Relaxed structures: Ti2Ru4PtAl3

One point defect at a time was put into Ti2Ru4PtAl3: Al-on-Ti antisite (next to 6 Al, 1 Pt and 7 Ru); Ru vacancy (site 2 of 4); Pt-on-Ru antisite (site 2 of 4). The perfect cell has 30 atoms. Its lattice was held, and the atoms relaxed.

Ti2Ru4PtAl3 (R3m), relaxed in PBEsol:
{"group": "R3m", "cell": {"a": 4.266, "c": 26.062}, "sites": [["Al", "3a", 0, 0, 0.2016], ["Al", "3a", 0, 0, 0.3983], ["Al", "3a", 0, 0, 0.6002], ["Pt", "3a", 0, 0, 0.0999], ["Ru", "3a", 0, 0, 0.2998], ["Ru", "3a", 0, 0, 0.4994], ["Ru", "3a", 0, 0, 0.7013], ["Ru", "3a", 0, 0, 0.8993], ["Ti", "3a", 0, 0, 0.803], ["Ti", "3a", 0, 0, 0.9972]]}

A neutral Al-on-Ti antisite (next to 6 Al, 1 Pt and 7 Ru) in Ti2Ru4PtAl3 (R3m), 30-atom cell, relaxed in r2SCAN:
30
Lattice="-6.4216 3.7075 0 6.4216 3.7075 0 -2.1405 -1.2358 -8.7282" pbc="T T T"
Ru -0.021 -0.012 -7.829
Ru -2.139 3.732 -7.829
Ru 2.162 3.697 -7.829
Al 2.118 1.223 -7.036
Al -2.14 1.261 -7.033
Al 0.022 4.931 -7.033
Pt -4.284 2.473 -6.106
Pt 0 2.469 -6.106
Pt 4.285 2.474 -6.135
Ti -2.14 3.716 -5.171
Ti 2.148 3.704 -5.171
Ti -0.006 -0.003 -5.131
Ru -2.147 1.243 -4.382
Ru 2.144 1.238 -4.385
Ru 0.002 4.934 -4.382
Al -4.284 2.474 -3.43
Al 0 2.468 -3.43
Al 4.283 2.473 -3.446
Ru -0.004 -0.003 -2.63
Ru -2.141 3.71 -2.647
Ru 2.143 3.706 -2.647
Al -2.153 1.246 -1.745
Al 2.15 1.241 -1.743
Al 0.003 4.928 -1.745
Ru -4.293 2.478 -0.866
Ru -0.001 2.458 -0.866
Ru 4.295 2.48 -0.873
Ti -2.143 3.71 -0.08
Ti 2.142 3.704 -0.08
Al 0.001 0.001 -0.047

A neutral Al-on-Ti antisite (next to 6 Al, 1 Pt and 7 Ru) in Ti2Ru4PtAl3 (R3m), 30-atom cell, relaxed in PBEsol:
30
Lattice="-6.3994 3.6947 0 6.3994 3.6947 0 -2.1331 -1.2316 -8.6875" pbc="T T T"
Ru -0.02 -0.012 -7.791
Ru -2.132 3.719 -7.79
Ru 2.155 3.684 -7.79
Al 2.109 1.218 -6.999
Al -2.132 1.258 -6.996
Al 0.024 4.913 -6.996
Pt -4.269 2.465 -6.078
Pt 0 2.46 -6.078
Pt 4.27 2.465 -6.107
Ti -0.006 -0.003 -5.107
Ti -2.133 3.703 -5.148
Ti 2.14 3.691 -5.148
Ru -2.14 1.238 -4.36
Ru 2.136 1.233 -4.363
Ru 0.002 4.916 -4.36
Al -4.27 2.466 -3.423
Al 0 2.458 -3.423
Al 4.268 2.464 -3.438
Ru -0.004 -0.003 -2.617
Ru -2.133 3.697 -2.635
Ru 2.135 3.693 -2.635
Al -2.146 1.242 -1.731
Al 2.143 1.237 -1.729
Al 0.002 4.91 -1.731
Ru -0.001 2.449 -0.863
Ru -4.278 2.469 -0.863
Ru 4.28 2.471 -0.871
Ti -2.136 3.698 -0.083
Ti 2.134 3.691 -0.083
Al 0.001 0.001 -0.046

A neutral Ru vacancy (site 2 of 4) in Ti2Ru4PtAl3 (R3m), 30-atom cell, relaxed in r2SCAN:
29
Lattice="-6.4216 3.7075 0 6.4216 3.7075 0 -2.1405 -1.2358 -8.7282" pbc="T T T"
Ru -6.412 3.702 -7.83
Ru -2.15 3.702 -7.816
Ru 2.141 3.718 -7.83
Al -2.139 1.226 -7.026
Al 2.133 1.242 -7.026
Al 0.007 4.947 -7.024
Pt -4.26 2.484 -6.126
Pt -0.02 2.483 -6.111
Pt -2.141 6.157 -6.111
Ti -6.421 3.706 -5.172
Ti 2.139 3.709 -5.172
Ti -2.141 3.707 -5.054
Ru -2.141 1.243 -4.385
Ru -4.276 4.939 -4.385
Ru -0.008 4.939 -4.386
Al -4.267 2.48 -3.436
Al -0.013 2.479 -3.435
Al -2.141 6.165 -3.435
Ru -6.421 3.706 -2.637
Ru 2.14 3.708 -2.637
Al -2.141 1.238 -1.764
Al -4.28 4.943 -1.764
Al -0.003 4.942 -1.762
Ru -4.275 2.475 -0.875
Ru -0.003 2.472 -0.877
Ru -2.142 6.176 -0.877
Ti -6.421 3.698 -0.062
Ti -2.132 3.712 -0.115
Ti 2.133 3.713 -0.062

A neutral Ru vacancy (site 2 of 4) in Ti2Ru4PtAl3 (R3m), 30-atom cell, relaxed in PBEsol:
29
Lattice="-6.3994 3.6947 0 6.3994 3.6947 0 -2.1331 -1.2316 -8.6875" pbc="T T T"
Ru -6.387 3.688 -7.792
Ru -2.145 3.688 -7.776
Ru 2.133 3.709 -7.792
Al -2.129 1.22 -6.991
Al 2.125 1.241 -6.991
Al 0.006 4.929 -6.99
Pt -4.244 2.476 -6.101
Pt -0.021 2.475 -6.083
Pt -2.134 6.134 -6.083
Ti -6.398 3.692 -5.148
Ti 2.132 3.698 -5.148
Ti -2.135 3.693 -5.032
Ru -2.133 1.232 -4.365
Ru 2.133 1.231 -4.365
Ru -0.003 4.924 -4.366
Al -4.24 2.478 -3.425
Al -0.025 2.477 -3.422
Al -2.134 6.129 -3.422
Ru -6.399 3.693 -2.625
Ru 2.132 3.696 -2.625
Al -2.133 1.245 -1.751
Al -4.254 4.92 -1.751
Al -0.013 4.919 -1.748
Ru -4.265 2.464 -0.87
Ru 0.003 2.46 -0.871
Ru 4.265 2.467 -0.871
Ti -6.398 3.684 -0.063
Ti -2.125 3.699 -0.126
Ti 2.125 3.701 -0.063

A neutral Pt-on-Ru antisite (site 2 of 4) in Ti2Ru4PtAl3 (R3m), 30-atom cell, relaxed in r2SCAN:
30
Lattice="-6.4216 3.7075 0 6.4216 3.7075 0 -2.1405 -1.2358 -8.7282" pbc="T T T"
Ru -0.006 0.003 -7.828
Ru -2.134 3.711 -7.835
Ru 2.14 3.701 -7.828
Al -2.14 1.233 -7.03
Al 2.138 1.237 -7.03
Al 0.002 4.945 -7.03
Pt -4.291 2.466 -6.095
Pt 0.009 2.467 -6.107
Pt 4.281 2.482 -6.107
Ti -0.004 0.003 -5.158
Ti -2.136 3.71 -5.248
Ti 2.141 3.702 -5.158
Ru -2.142 1.267 -4.387
Ru -4.255 4.927 -4.387
Ru -0.024 4.929 -4.388
Al -4.319 2.45 -3.438
Al 0.037 2.45 -3.445
Al 4.281 2.515 -3.445
Ru -0.001 0.002 -2.638
Pt -2.141 3.708 -2.631
Ru 2.142 3.706 -2.638
Al -2.141 1.191 -1.739
Al 2.102 1.258 -1.739
Al 0.039 4.966 -1.749
Ru -4.26 2.484 -0.87
Ru -0.023 2.487 -0.871
Ru -2.139 6.151 -0.871
Ti -0.001 0.007 -0.07
Ti 2.146 3.704 -0.07
Ti -2.147 3.704 -0.001

A neutral Pt-on-Ru antisite (site 2 of 4) in Ti2Ru4PtAl3 (R3m), 30-atom cell, relaxed in PBEsol:
30
Lattice="-6.3994 3.6947 0 6.3994 3.6947 0 -2.1331 -1.2316 -8.6875" pbc="T T T"
Ru -0.006 0.003 -7.789
Ru -2.127 3.698 -7.798
Ru 2.133 3.688 -7.789
Al -2.133 1.23 -6.995
Al 2.132 1.232 -6.995
Al 0.001 4.927 -6.995
Pt -4.276 2.457 -6.066
Pt 0.01 2.458 -6.081
Pt 4.266 2.474 -6.081
Ti -2.129 3.697 -5.228
Ti -0.004 0.003 -5.132
Ti 2.134 3.689 -5.132
Ru -2.135 1.263 -4.366
Ru -4.239 4.909 -4.366
Ru -0.025 4.912 -4.367
Al -4.303 2.442 -3.43
Al 0.036 2.443 -3.438
Al 4.267 2.505 -3.438
Ru -0.001 0.002 -2.625
Pt -2.133 3.695 -2.619
Ru 2.134 3.693 -2.625
Al -2.133 1.189 -1.724
Al 2.096 1.253 -1.724
Al 0.037 4.948 -1.734
Ru -4.246 2.475 -0.867
Ru -0.023 2.479 -0.868
Ru -2.131 6.13 -0.868
Ti -0.001 0.008 -0.071
Ti 2.139 3.69 -0.071
Ti -2.14 3.691 0
